Relaxed structures from a DFT study of Mo on Ga's site in GaN (P63mc)

They can include metastable forms and reference structures, such as a clean host or a free molecule. Learned potentials proposed many of the starting structures, and made any amorphous part.

A periodic cell (Ga69MoN70, charge +2, atomic moments summing to 0.9 μB), relaxed in r2SCAN:
140
Lattice="9.5516 5.5146 -5.1844 3.1839 11.0292 5.1844 11.1435 -2.7573 5.1844" pbc="T T T"
N 9.544 7.347 -3.302
N 7.957 4.589 -3.234
N 11.146 4.595 -3.243
Ga 6.356 3.664 -2.587
Ga 9.554 3.668 -2.587
Ga 7.906 6.402 -2.573
Ga 11.183 6.407 -2.581
N 7.965 6.435 -0.651
N 11.141 6.435 -0.653
N 9.554 9.185 -0.652
N 1.598 0.954 -0.649
N 6.371 3.676 -0.64
N 9.554 3.676 -0.644
N 12.736 3.677 -0.645
N 15.912 3.671 -0.642
N 14.33 6.434 -0.638
N 12.741 9.193 -0.636
N 11.146 11.947 -0.638
Ga 6.379 1.84 0
Ga 9.549 1.837 -0.014
Ga 12.741 1.84 -0.013
Ga 3.253 1.867 0.019
Ga 4.794 4.605 0.007
Ga 7.963 4.591 -0.002
Ga 11.144 4.593 -0.005
Ga 14.317 4.599 0.002
Ga 17.438 4.624 0.016
Ga 6.367 7.357 -0.001
Ga 9.555 7.353 0
Ga 12.737 7.357 0.002
Ga 15.911 7.364 0.003
Ga 7.959 10.111 -0.004
Ga 11.149 10.108 0.003
Ga 14.334 10.113 0.004
Ga 12.741 12.853 0.002
N 9.547 1.844 1.948
N 12.742 1.844 1.95
N 7.96 4.598 1.946
N 11.144 4.598 1.945
N 6.37 7.351 1.947
N 9.553 7.353 1.944
N 19.105 7.352 1.941
N 7.963 10.108 1.945
N 4.777 -0.916 1.951
N 3.185 1.841 1.955
N 6.369 1.839 1.952
N 15.919 1.837 1.953
N 1.595 4.594 1.954
N 4.777 4.596 1.954
N 14.327 4.596 1.952
N 17.505 4.596 1.952
N 12.735 7.352 1.951
N 15.922 7.353 1.953
N 11.144 10.109 1.951
N 14.329 10.111 1.958
N 17.515 10.11 1.95
N 9.553 12.866 1.951
N 12.737 12.869 1.952
N 15.922 12.869 1.95
Ga 11.144 0.944 2.516
Ga 4.787 0.916 2.6
Ga 7.956 0.924 2.582
Ga 14.331 0.921 2.586
Ga 3.195 3.682 2.607
Ga 6.37 3.679 2.592
Ga 9.552 3.688 2.58
Ga 12.734 3.687 2.585
Ga 15.904 3.671 2.598
Ga 4.78 6.434 2.593
Ga 7.963 6.435 2.586
Ga 11.144 6.436 2.588
Ga 14.326 6.436 2.589
Ga 17.505 6.439 2.598
Ga 20.693 6.479 2.604
Ga 6.379 9.184 2.58
Ga 9.554 9.189 2.588
Ga 12.736 9.191 2.589
Ga 15.921 9.193 2.591
Ga 19.105 9.203 2.591
Ga 7.969 11.941 2.586
Ga 11.145 11.945 2.588
Ga 14.331 11.948 2.59
Ga 17.514 11.949 2.586
Ga 15.932 14.699 2.591
N 7.966 0.92 4.539
N 11.176 0.904 4.53
N 14.337 0.923 4.543
N 6.373 3.677 4.543
N 9.562 3.678 4.535
N 12.738 3.681 4.539
N 15.922 3.677 4.545
N 4.781 6.436 4.543
N 7.966 6.435 4.539
N 11.146 6.433 4.542
N 14.329 6.433 4.543
N 17.514 6.434 4.541
N 3.19 9.194 4.54
N 6.377 9.196 4.537
N 9.554 9.19 4.542
N 12.735 9.189 4.55
N 19.106 9.189 4.54
N 7.967 11.945 4.54
N 11.145 11.947 4.542
N 14.33 11.946 4.55
N 17.514 11.948 4.542
N 20.688 11.943 4.542
N 9.541 -1.843 4.577
N 15.92 9.192 4.55
Mo 11.131 -0.929 5.127
Ga 9.509 1.879 5.192
Ga 12.794 1.881 5.202
Ga 7.958 4.603 5.182
Ga 11.149 4.604 5.185
Ga 14.335 4.602 5.185
Ga 6.375 7.345 5.182
Ga 12.736 7.347 5.173
Ga 15.919 7.349 5.171
Ga 9.556 7.354 5.181
Ga 4.792 10.05 5.192
Ga 7.972 10.109 5.185
Ga 11.14 10.111 5.172
Ga 14.325 10.108 5.167
Ga 17.516 10.112 5.172
Ga 20.694 10.098 5.186
Ga 22.276 12.79 5.2
Ga 19.096 12.863 5.187
N 11.148 4.594 7.135
N 14.329 4.595 7.136
N 12.734 7.347 7.141
N 15.922 7.345 7.134
N 9.553 7.353 7.134
N 11.138 10.111 7.141
N 17.52 10.112 7.135
N 14.325 10.108 7.159
Ga 12.714 9.178 7.704
Ga 15.941 9.178 7.701
Ga 12.739 3.686 7.784
Ga 11.134 6.428 7.772
Ga 14.33 6.427 7.767
Ga 9.543 9.184 7.772

A periodic cell (Ga35MoN36, charge +3), relaxed in HSE06:
72
Lattice="9.5516 0 0 4.7758 8.2719 0 0 0 10.3689" pbc="T T T"
Ga 3.258 1.883 0.027
Ga 6.307 1.88 0.027
Ga 4.785 4.599 0.006
Ga 7.898 4.639 0.028
Ga 11.221 4.635 0.027
Ga 6.377 7.274 0.028
Ga 12.742 7.276 0.027
Ga 9.559 7.356 0.019
N 9.552 1.836 1.821
N 3.188 1.84 1.952
N 6.369 1.841 1.953
N 4.779 4.594 1.95
N 7.959 4.594 1.951
N 11.15 4.593 1.952
N 6.37 7.348 1.95
N 12.741 7.347 1.952
N 9.555 7.352 1.958
Ga 1.676 0.871 2.623
Ga 4.779 0.908 2.612
Ga 7.88 0.87 2.625
Ga 3.197 3.681 2.614
Ga 6.361 3.682 2.615
Ga 9.554 3.768 2.623
Ga 4.78 6.42 2.614
Ga 7.973 6.438 2.612
Ga 11.138 6.437 2.612
N 1.596 0.923 4.54
N 7.969 0.923 4.542
N 9.559 3.675 4.541
N 4.784 0.922 4.55
N 3.193 3.68 4.551
N 6.375 3.681 4.552
N 4.785 6.436 4.551
N 7.968 6.437 4.551
N 11.152 6.436 4.55
Ga 3.202 1.85 5.179
Ga 9.558 1.84 5.157
Ga 6.364 1.85 5.18
Ga 4.784 4.598 5.189
Ga 7.955 4.604 5.181
Ga 11.164 4.603 5.179
Ga 6.374 7.342 5.18
Ga 12.745 7.341 5.18
Ga 9.56 7.356 5.187
N 3.188 1.838 7.144
N 6.368 1.839 7.145
N 9.553 1.835 7.139
N 4.78 4.595 7.141
N 7.963 4.595 7.147
N 11.149 4.594 7.144
N 12.739 7.348 7.145
N 6.372 7.351 7.146
N 9.555 7.352 7.14
Ga 1.608 0.913 7.67
Ga 7.947 0.909 7.671
Ga 9.557 3.688 7.668
Ga 4.779 0.91 7.76
Ga 3.194 3.679 7.762
Ga 6.365 3.679 7.763
Ga 4.78 6.426 7.763
Ga 7.972 6.438 7.76
Ga 11.139 6.436 7.76
N 4.782 0.915 9.726
N 3.193 3.68 9.724
N 6.379 3.679 9.725
N 4.785 6.44 9.725
N 7.975 6.44 9.724
N 11.144 6.437 9.725
N 1.542 0.971 9.758
N 8.014 0.952 9.759
N 9.571 3.602 9.758
Mo 9.553 1.836 10.342

A periodic cell (Ga35MoN36, charge +2, net moment 1 μB), relaxed in HSE06:
72
Lattice="9.5516 0 0 4.7758 8.2719 0 0 0 10.3689" pbc="T T T"
Ga 3.241 1.874 0.026
Ga 6.315 1.872 0.025
Ga 4.791 4.604 0.005
Ga 7.929 4.63 0.016
Ga 11.201 4.624 0.025
Ga 6.385 7.304 0.015
Ga 12.737 7.288 0.023
Ga 9.562 7.358 0.013
N 9.545 1.83 1.88
N 7.962 4.594 1.948
N 6.371 7.349 1.947
N 3.183 1.839 1.96
N 6.364 1.84 1.958
N 4.779 4.594 1.951
N 11.145 4.588 1.959
N 12.737 7.343 1.957
N 9.555 7.352 1.956
Ga 1.63 0.889 2.61
Ga 4.773 0.911 2.609
Ga 7.906 0.884 2.617
Ga 3.193 3.679 2.608
Ga 6.364 3.68 2.606
Ga 9.548 3.717 2.61
Ga 4.78 6.424 2.605
Ga 7.971 6.436 2.603
Ga 11.137 6.43 2.608
N 1.595 0.924 4.545
N 7.969 0.922 4.547
N 6.376 3.681 4.549
N 9.559 3.674 4.545
N 4.785 6.436 4.548
N 7.969 6.437 4.546
N 4.784 0.922 4.551
N 3.194 3.681 4.55
N 11.151 6.436 4.55
Ga 3.197 1.848 5.178
Ga 6.367 1.848 5.181
Ga 9.557 1.84 5.173
Ga 4.784 4.599 5.187
Ga 7.96 4.602 5.179
Ga 11.16 4.6 5.178
Ga 6.375 7.347 5.178
Ga 12.744 7.344 5.18
Ga 9.56 7.356 5.186
N 3.19 1.84 7.138
N 6.368 1.839 7.145
N 4.78 4.595 7.141
N 7.962 4.597 7.139
N 11.151 4.595 7.137
N 6.373 7.348 7.138
N 12.739 7.348 7.144
N 9.557 7.353 7.14
N 9.55 1.833 7.155
Ga 1.613 0.91 7.702
Ga 7.944 0.907 7.704
Ga 9.557 3.693 7.703
Ga 4.777 0.914 7.765
Ga 3.193 3.679 7.769
Ga 6.369 3.68 7.767
Ga 4.782 6.428 7.766
Ga 7.97 6.436 7.76
Ga 11.142 6.432 7.764
N 4.78 0.919 9.727
N 1.594 0.97 9.724
N 9.595 3.647 9.72
N 3.201 3.686 9.73
N 6.385 3.683 9.727
N 4.79 6.446 9.726
N 7.977 6.441 9.721
N 11.146 6.434 9.727
N 7.959 0.921 9.77
Mo 9.541 1.827 10.319

A periodic cell (Ga35MoN36, charge +1, net moment 2 μB), relaxed in HSE06:
72
Lattice="9.5516 0 0 4.7758 8.2719 0 0 0 10.3689" pbc="T T T"
Ga 3.221 1.851 0.015
Ga 6.339 1.85 0.015
Ga 4.785 4.599 0
Ga 7.947 4.624 0.011
Ga 11.174 4.618 0.014
Ga 6.388 7.324 0.011
Ga 12.731 7.318 0.015
Ga 9.558 7.355 0.004
N 9.553 1.836 1.931
N 4.78 4.595 1.95
N 3.186 1.838 1.958
N 6.371 1.838 1.958
N 7.963 4.594 1.954
N 11.147 4.593 1.957
N 6.372 7.352 1.954
N 9.555 7.352 1.953
N 12.739 7.351 1.958
Ga 1.607 0.91 2.604
Ga 4.779 0.915 2.6
Ga 7.949 0.91 2.607
Ga 3.192 3.678 2.599
Ga 6.368 3.679 2.599
Ga 9.554 3.689 2.604
Ga 4.78 6.429 2.599
Ga 7.966 6.434 2.599
Ga 11.143 6.433 2.6
N 4.784 0.92 4.546
N 3.195 3.681 4.546
N 6.375 3.681 4.546
N 4.785 6.435 4.546
N 7.971 6.438 4.545
N 11.15 6.437 4.546
N 1.598 0.923 4.552
N 7.968 0.922 4.555
N 9.56 3.677 4.552
Ga 3.197 1.846 5.179
Ga 6.369 1.846 5.179
Ga 9.559 1.841 5.187
Ga 4.785 4.599 5.187
Ga 7.962 4.602 5.179
Ga 11.158 4.6 5.179
Ga 6.376 7.349 5.179
Ga 12.744 7.348 5.178
Ga 9.56 7.356 5.188
N 3.193 1.841 7.133
N 6.364 1.841 7.133
N 4.78 4.595 7.142
N 7.958 4.597 7.134
N 11.154 4.597 7.133
N 6.372 7.345 7.134
N 12.738 7.343 7.133
N 9.556 7.352 7.141
N 9.553 1.835 7.174
Ga 1.621 0.905 7.733
Ga 7.935 0.902 7.731
Ga 9.556 3.703 7.734
Ga 4.778 0.917 7.771
Ga 3.19 3.677 7.774
Ga 6.37 3.677 7.774
Ga 4.78 6.431 7.773
Ga 7.965 6.433 7.771
Ga 11.145 6.432 7.771
N 1.631 0.911 9.717
N 4.78 0.92 9.729
N 7.927 0.899 9.718
N 3.191 3.679 9.732
N 6.381 3.677 9.733
N 9.564 3.71 9.717
N 4.785 6.443 9.733
N 7.971 6.438 9.726
N 11.148 6.434 9.729
Mo 9.547 1.832 10.289

A periodic cell (Ga35MoN36, net moment 1 μB), relaxed in HSE06:
72
Lattice="9.5516 0 0 4.7758 8.2719 0 0 0 10.3689" pbc="T T T"
Ga 3.206 1.846 0.021
Ga 6.33 1.847 0.023
Ga 4.79 4.604 0
Ga 7.975 4.613 0.013
Ga 11.161 4.607 0.022
Ga 12.723 7.312 0.024
Ga 6.392 7.353 0.013
N 9.553 1.834 1.938
N 3.189 1.838 1.97
N 6.366 1.837 1.969
N 4.783 4.596 1.952
N 7.965 4.598 1.96
N 11.148 4.593 1.97
N 6.376 7.35 1.96
N 12.735 7.346 1.969
N 9.556 7.351 1.951
Ga 1.577 0.924 2.585
Ga 4.776 0.914 2.601
Ga 7.976 0.925 2.592
Ga 3.192 3.677 2.596
Ga 6.373 3.679 2.595
Ga 9.552 3.654 2.585
Ga 4.784 6.432 2.594
Ga 7.968 6.434 2.597
Ga 11.141 6.431 2.601
N 4.786 0.918 4.548
N 3.201 3.684 4.545
N 6.376 3.684 4.544
N 4.788 6.435 4.545
N 7.973 6.439 4.547
N 11.149 6.439 4.549
N 1.6 0.926 4.556
N 7.971 0.924 4.558
N 9.563 3.676 4.557
Ga 3.197 1.846 5.176
Ga 6.372 1.847 5.175
Ga 9.562 1.842 5.202
Ga 4.788 4.601 5.192
Ga 7.968 4.601 5.179
Ga 11.159 4.599 5.177
Ga 6.378 7.356 5.179
Ga 9.561 7.357 5.194
Ga 12.746 7.35 5.176
N 3.202 1.848 7.123
N 6.36 1.845 7.125
N 4.785 4.598 7.146
N 7.957 4.602 7.128
N 11.163 4.601 7.125
N 6.374 7.343 7.129
N 12.74 7.339 7.126
N 9.557 7.353 7.147
N 9.556 1.836 7.198
Ga 7.926 0.898 7.741
Ga 1.635 0.902 7.761
Ga 4.778 0.923 7.779
Ga 3.192 3.678 7.781
Ga 6.378 3.676 7.78
Ga 9.56 3.717 7.759
Ga 4.783 6.438 7.78
Ga 7.963 6.433 7.781
Ga 11.15 6.43 7.78
N 7.835 0.846 9.695
N 1.687 0.895 9.7
N 4.774 0.924 9.734
N 3.199 3.685 9.738
N 6.386 3.679 9.738
N 9.577 3.768 9.696
N 4.787 6.449 9.737
N 7.966 6.436 9.732
N 11.147 6.426 9.734
Mo 9.478 1.791 10.163
Ga 9.557 7.355 10.366

A periodic cell (Ga35MoN36, charge -1), relaxed in HSE06:
72
Lattice="9.5516 0 0 4.7758 8.2719 0 0 0 10.3689" pbc="T T T"
Ga 3.205 1.834 0.019
Ga 6.347 1.832 0.021
Ga 7.959 4.619 0.01
Ga 11.148 4.613 0.011
Ga 6.388 7.343 0.013
Ga 12.718 7.341 0.015
N 9.548 1.818 1.92
N 4.775 4.591 1.948
N 9.549 7.349 1.942
N 3.191 1.836 1.971
N 6.356 1.835 1.972
N 7.956 4.594 1.961
N 11.144 4.593 1.962
N 6.371 7.338 1.964
N 12.728 7.336 1.967
Ga 1.563 0.929 2.562
Ga 4.773 0.911 2.596
Ga 7.983 0.926 2.563
Ga 9.55 3.627 2.551
Ga 3.184 3.672 2.588
Ga 6.365 3.672 2.587
Ga 4.774 6.43 2.588
Ga 7.964 6.43 2.59
Ga 11.135 6.428 2.59
N 1.592 0.922 4.545
N 4.779 0.914 4.545
N 7.964 0.922 4.545
N 3.195 3.681 4.538
N 6.365 3.681 4.537
N 9.555 3.674 4.539
N 4.779 6.43 4.54
N 7.966 6.44 4.539
N 11.142 6.439 4.539
Ga 3.186 1.841 5.171
Ga 6.371 1.841 5.171
Ga 9.554 1.839 5.195
Ga 4.78 4.599 5.192
Ga 7.959 4.598 5.161
Ga 11.151 4.598 5.161
Ga 6.369 7.355 5.172
Ga 9.555 7.354 5.189
Ga 12.739 7.355 5.171
N 3.194 1.845 7.114
N 6.355 1.845 7.114
N 4.775 4.595 7.144
N 7.94 4.606 7.104
N 11.162 4.606 7.104
N 6.364 7.34 7.115
N 12.736 7.339 7.114
N 9.55 7.351 7.14
N 9.55 1.845 7.179
Ga 9.55 3.725 7.746
Ga 1.618 0.903 7.778
Ga 4.775 0.926 7.778
Ga 7.931 0.901 7.779
Ga 3.176 3.671 7.778
Ga 6.373 3.671 7.778
Ga 4.774 6.442 7.78
Ga 7.951 6.432 7.776
Ga 11.149 6.431 7.776
N 1.754 0.834 9.684
N 7.801 0.833 9.688
N 4.777 0.924 9.726
N 3.187 3.68 9.733
N 6.374 3.679 9.733
N 9.553 3.857 9.655
N 4.778 6.441 9.735
N 7.96 6.434 9.721
N 11.148 6.431 9.725
Mo 9.549 1.844 10.031
Ga 4.779 4.601 10.362
Ga 9.553 7.355 10.352

A periodic cell (Ga35MoN36, charge -1, net moment 2 μB), relaxed in HSE06:
72
Lattice="9.5516 0 0 4.7758 8.2719 0 0 0 10.3689" pbc="T T T"
Ga 3.207 1.844 0.024
Ga 6.324 1.849 0.028
Ga 4.792 4.602 0.003
Ga 7.973 4.614 0.017
Ga 11.162 4.608 0.023
Ga 12.726 7.306 0.026
Ga 6.391 7.352 0.016
Ga 9.556 7.353 -0.001
N 9.556 1.838 1.923
N 3.19 1.841 1.972
N 6.366 1.838 1.972
N 4.784 4.597 1.955
N 7.966 4.6 1.964
N 11.151 4.595 1.97
N 12.738 7.347 1.97
N 6.377 7.353 1.963
N 9.558 7.354 1.954
Ga 1.574 0.929 2.583
Ga 4.776 0.915 2.603
Ga 7.982 0.928 2.586
Ga 3.193 3.679 2.6
Ga 6.374 3.68 2.597
Ga 9.554 3.652 2.584
Ga 4.785 6.433 2.597
Ga 7.968 6.436 2.598
Ga 11.143 6.431 2.603
N 3.199 3.684 4.549
N 6.376 3.684 4.547
N 4.787 6.435 4.547
N 7.971 6.439 4.548
N 11.147 6.438 4.55
N 1.6 0.924 4.554
N 4.783 0.917 4.55
N 7.971 0.924 4.552
N 9.562 3.679 4.556
Ga 3.195 1.846 5.178
Ga 6.373 1.845 5.174
Ga 9.562 1.843 5.198
Ga 4.787 4.601 5.194
Ga 7.97 4.6 5.182
Ga 11.157 4.599 5.18
Ga 6.378 7.356 5.18
Ga 9.56 7.355 5.195
Ga 12.745 7.351 5.173
N 3.203 1.849 7.126
N 6.361 1.846 7.123
N 4.787 4.6 7.147
N 7.959 4.601 7.132
N 11.165 4.601 7.127
N 6.377 7.345 7.131
N 12.74 7.34 7.124
N 9.559 7.354 7.148
N 9.559 1.84 7.193
Ga 7.93 0.899 7.732
Ga 1.634 0.904 7.763
Ga 4.779 0.924 7.778
Ga 3.193 3.678 7.783
Ga 6.379 3.676 7.781
Ga 9.563 3.715 7.764
Ga 4.784 6.44 7.779
Ga 7.964 6.433 7.781
Ga 11.152 6.429 7.779
N 7.816 0.834 9.684
N 1.69 0.892 9.7
N 4.774 0.922 9.732
N 3.198 3.682 9.74
N 6.385 3.678 9.738
N 9.576 3.771 9.702
N 4.788 6.444 9.736
N 7.965 6.436 9.73
N 11.146 6.427 9.732
Mo 9.459 1.778 10.134

A periodic cell (Ga35MoN36, charge +3), relaxed in DD-RSH-CAM:
72
Lattice="9.5516 0 0 4.7758 8.2719 0 0 0 10.3689" pbc="T T T"
Ga 3.257 1.884 0.028
Ga 6.307 1.881 0.028
Ga 4.785 4.599 0.005
Ga 7.897 4.638 0.028
Ga 11.221 4.634 0.028
Ga 6.376 7.274 0.028
Ga 12.743 7.275 0.027
Ga 9.559 7.356 0.018
N 9.552 1.836 1.817
N 3.188 1.84 1.953
N 6.368 1.841 1.954
N 4.779 4.594 1.951
N 7.959 4.595 1.952
N 11.15 4.593 1.953
N 6.37 7.347 1.951
N 12.741 7.346 1.953
N 9.555 7.351 1.959
Ga 1.677 0.871 2.621
Ga 4.779 0.908 2.611
Ga 7.88 0.87 2.624
Ga 3.197 3.681 2.614
Ga 6.361 3.682 2.614
Ga 9.554 3.769 2.622
Ga 4.78 6.42 2.613
Ga 7.973 6.438 2.612
Ga 11.138 6.437 2.611
N 1.596 0.923 4.54
N 7.97 0.923 4.542
N 9.559 3.676 4.541
N 4.784 0.922 4.551
N 3.193 3.68 4.552
N 6.375 3.681 4.553
N 4.785 6.436 4.552
N 7.968 6.437 4.552
N 11.152 6.436 4.551
Ga 3.202 1.849 5.178
Ga 9.558 1.84 5.155
Ga 6.364 1.85 5.179
Ga 4.784 4.598 5.188
Ga 7.955 4.604 5.18
Ga 11.164 4.603 5.179
Ga 6.374 7.342 5.18
Ga 12.745 7.341 5.179
Ga 9.56 7.356 5.187
N 3.188 1.838 7.145
N 6.368 1.839 7.146
N 9.553 1.835 7.137
N 4.779 4.594 7.142
N 7.963 4.595 7.148
N 11.148 4.594 7.145
N 12.738 7.348 7.145
N 6.372 7.351 7.147
N 9.555 7.352 7.141
Ga 1.607 0.913 7.668
Ga 7.949 0.91 7.669
Ga 9.557 3.686 7.667
Ga 4.779 0.91 7.759
Ga 3.194 3.679 7.762
Ga 6.365 3.679 7.763
Ga 4.78 6.426 7.762
Ga 7.972 6.437 7.76
Ga 11.139 6.436 7.759
N 4.782 0.915 9.726
N 3.193 3.68 9.724
N 6.378 3.679 9.726
N 4.785 6.439 9.726
N 7.975 6.44 9.725
N 11.144 6.437 9.726
N 1.536 0.974 9.761
N 8.021 0.956 9.761
N 9.571 3.595 9.761
Mo 9.554 1.836 10.344

A periodic cell (Ga35MoN36, charge +2, net moment 1 μB), relaxed in DD-RSH-CAM:
72
Lattice="9.5516 0 0 4.7758 8.2719 0 0 0 10.3689" pbc="T T T"
Ga 3.241 1.874 0.026
Ga 6.315 1.873 0.025
Ga 4.791 4.604 0.004
Ga 7.929 4.629 0.016
Ga 11.201 4.623 0.024
Ga 6.384 7.304 0.015
Ga 12.738 7.288 0.023
Ga 9.562 7.358 0.013
N 9.545 1.83 1.877
N 7.961 4.594 1.948
N 6.371 7.349 1.948
N 3.183 1.839 1.961
N 6.364 1.84 1.959
N 4.779 4.594 1.952
N 11.145 4.588 1.959
N 12.737 7.343 1.957
N 9.555 7.352 1.956
Ga 1.631 0.889 2.609
Ga 4.773 0.911 2.608
Ga 7.906 0.884 2.616
Ga 3.193 3.679 2.608
Ga 6.364 3.68 2.606
Ga 9.548 3.718 2.609
Ga 4.78 6.424 2.605
Ga 7.971 6.436 2.602
Ga 11.137 6.43 2.607
N 1.595 0.924 4.545
N 7.969 0.922 4.547
N 9.559 3.674 4.545
N 4.785 6.436 4.549
N 7.969 6.437 4.547
N 4.784 0.922 4.552
N 3.195 3.681 4.551
N 6.376 3.681 4.55
N 11.151 6.436 4.551
Ga 3.197 1.847 5.177
Ga 6.367 1.848 5.18
Ga 9.557 1.839 5.173
Ga 4.784 4.599 5.186
Ga 7.96 4.602 5.178
Ga 11.159 4.6 5.177
Ga 6.375 7.347 5.178
Ga 12.744 7.344 5.179
Ga 9.56 7.356 5.185
N 3.19 1.84 7.138
N 6.368 1.839 7.145
N 4.78 4.595 7.141
N 7.962 4.597 7.14
N 11.151 4.594 7.138
N 6.373 7.349 7.139
N 12.739 7.348 7.144
N 9.556 7.352 7.14
N 9.55 1.833 7.155
Ga 1.612 0.91 7.701
Ga 7.945 0.907 7.703
Ga 9.557 3.692 7.702
Ga 4.777 0.914 7.764
Ga 3.193 3.679 7.769
Ga 6.369 3.68 7.766
Ga 4.782 6.428 7.765
Ga 7.97 6.436 7.76
Ga 11.142 6.432 7.763
N 4.78 0.919 9.727
N 1.59 0.973 9.726
N 9.595 3.642 9.722
N 3.202 3.686 9.73
N 6.385 3.683 9.727
N 4.79 6.446 9.727
N 7.976 6.441 9.722
N 11.145 6.434 9.727
N 7.965 0.925 9.773
Mo 9.542 1.827 10.321

A periodic cell (Ga35MoN36, charge +1, net moment 2 μB), relaxed in DD-RSH-CAM:
72
Lattice="9.5516 0 0 4.7758 8.2719 0 0 0 10.3689" pbc="T T T"
Ga 3.225 1.854 0.014
Ga 6.335 1.852 0.015
Ga 4.785 4.599 0.001
Ga 7.942 4.626 0.013
Ga 11.178 4.62 0.014
Ga 6.388 7.318 0.013
Ga 12.731 7.314 0.015
Ga 9.559 7.355 0.004
N 9.553 1.836 1.943
N 3.187 1.837 1.958
N 6.37 1.837 1.958
N 4.779 4.594 1.951
N 7.963 4.595 1.957
N 11.147 4.593 1.958
N 12.738 7.349 1.958
N 6.372 7.351 1.956
N 9.555 7.351 1.953
Ga 1.612 0.909 2.607
Ga 4.779 0.914 2.599
Ga 7.945 0.908 2.608
Ga 3.192 3.678 2.598
Ga 6.368 3.679 2.597
Ga 9.555 3.694 2.607
Ga 4.78 6.428 2.597
Ga 7.968 6.435 2.599
Ga 11.143 6.434 2.599
N 4.784 0.921 4.547
N 3.195 3.681 4.546
N 6.375 3.681 4.546
N 4.785 6.436 4.546
N 7.969 6.438 4.547
N 11.151 6.437 4.547
N 1.597 0.924 4.555
N 7.97 0.923 4.556
N 9.56 3.676 4.555
Ga 3.197 1.845 5.177
Ga 6.369 1.846 5.177
Ga 9.559 1.841 5.19
Ga 4.784 4.599 5.185
Ga 7.962 4.601 5.179
Ga 11.158 4.601 5.178
Ga 6.375 7.349 5.179
Ga 12.744 7.348 5.177
Ga 9.56 7.356 5.184
N 3.192 1.841 7.132
N 6.364 1.841 7.133
N 4.78 4.595 7.141
N 7.958 4.597 7.136
N 11.152 4.596 7.133
N 6.372 7.346 7.136
N 12.738 7.343 7.133
N 9.555 7.351 7.139
N 9.553 1.835 7.176
Ga 1.619 0.906 7.732
Ga 7.937 0.903 7.728
Ga 9.556 3.701 7.734
Ga 4.778 0.917 7.766
Ga 3.19 3.677 7.771
Ga 6.37 3.677 7.772
Ga 4.78 6.431 7.771
Ga 7.965 6.434 7.768
Ga 11.145 6.432 7.766
N 1.635 0.906 9.719
N 4.781 0.918 9.726
N 7.924 0.897 9.718
N 3.193 3.68 9.73
N 6.38 3.679 9.731
N 9.563 3.717 9.719
N 4.785 6.441 9.731
N 7.973 6.439 9.724
N 11.146 6.435 9.726
Mo 9.548 1.833 10.298

A periodic cell (Ga35MoN36, net moment 1 μB), relaxed in DD-RSH-CAM:
72
Lattice="9.5516 0 0 4.7758 8.2719 0 0 0 10.3689" pbc="T T T"
Ga 3.205 1.845 0.019
Ga 6.331 1.846 0.021
Ga 7.975 4.613 0.011
Ga 11.16 4.607 0.02
Ga 12.723 7.314 0.022
Ga 6.393 7.354 0.012
N 9.552 1.833 1.946
N 3.189 1.838 1.969
N 6.366 1.837 1.968
N 4.782 4.596 1.951
N 7.965 4.598 1.96
N 11.147 4.593 1.97
N 6.376 7.349 1.96
N 12.735 7.346 1.969
N 9.556 7.351 1.951
Ga 1.578 0.924 2.585
Ga 4.776 0.914 2.599
Ga 7.974 0.924 2.595
Ga 3.192 3.677 2.595
Ga 6.373 3.679 2.593
Ga 9.552 3.656 2.586
Ga 4.783 6.432 2.593
Ga 7.967 6.434 2.596
Ga 11.141 6.431 2.6
N 4.786 0.918 4.547
N 3.201 3.684 4.545
N 6.376 3.684 4.544
N 4.788 6.435 4.545
N 7.973 6.439 4.547
N 11.149 6.439 4.549
N 1.6 0.926 4.557
N 7.971 0.924 4.56
N 9.563 3.676 4.559
Ga 3.197 1.846 5.175
Ga 6.371 1.847 5.175
Ga 9.562 1.842 5.203
Ga 4.787 4.601 5.191
Ga 7.967 4.601 5.178
Ga 11.159 4.599 5.176
Ga 12.746 7.349 5.176
Ga 6.378 7.355 5.178
Ga 9.561 7.357 5.193
N 3.201 1.847 7.123
N 6.359 1.845 7.125
N 4.785 4.597 7.146
N 7.957 4.601 7.128
N 11.162 4.6 7.125
N 6.374 7.343 7.129
N 12.739 7.339 7.127
N 9.557 7.352 7.147
N 9.555 1.835 7.201
Ga 7.925 0.897 7.741
Ga 1.636 0.902 7.76
Ga 4.778 0.923 7.779
Ga 3.192 3.677 7.78
Ga 6.377 3.676 7.779
Ga 9.56 3.717 7.759
Ga 4.783 6.437 7.779
Ga 7.963 6.433 7.782
Ga 11.149 6.429 7.78
N 1.685 0.894 9.699
N 4.774 0.924 9.734
N 7.843 0.851 9.697
N 3.199 3.685 9.738
N 6.386 3.679 9.738
N 9.577 3.767 9.696
N 4.787 6.45 9.737
N 7.966 6.436 9.732
N 11.148 6.426 9.735
Mo 9.482 1.794 10.176
Ga 4.79 4.604 10.367
Ga 9.557 7.355 10.364
